Relaxed structures: Cd4Zn2S3Se3

In Cd4Zn2S3Se3, every Zn atom was replaced by Mg or Hg. Each began in the structure of Cd4Zn2S3Se3, and the atoms and the lattice relaxed within its symmetry.

Cd4Zn2S3Se3 (P-3m1), unstable to distortion according to a learned potential, relaxed in PBE (VASP):
{"group": "P-3m1", "cell": {"a": 3.867, "c": 19.249}, "sites": [["Cd", "2c", 0, 0, 0.2713], ["Cd", "2d", "1/3", "2/3", 0.9093], ["S", "1b", 0, 0, 0.5], ["S", "2d", "1/3", "2/3", 0.6454], ["Se", "1a", 0, 0, 0], ["Se", "2d", "1/3", "2/3", 0.1799], ["Zn", "2d", "1/3", "2/3", 0.427]]}

Cd4Hg2S3Se3 (P-3m1), unstable to distortion according to a learned potential, relaxed in PBE (VASP):
{"group": "P-3m1", "cell": {"a": 3.992, "c": 19.635}, "sites": [["Cd", "2c", 0, 0, 0.2597], ["Cd", "2d", "1/3", "2/3", 0.9133], ["Hg", "2d", "1/3", "2/3", 0.4198], ["S", "1b", 0, 0, 0.5], ["S", "2d", "1/3", "2/3", 0.665], ["Se", "1a", 0, 0, 0], ["Se", "2d", "1/3", "2/3", 0.171]]}
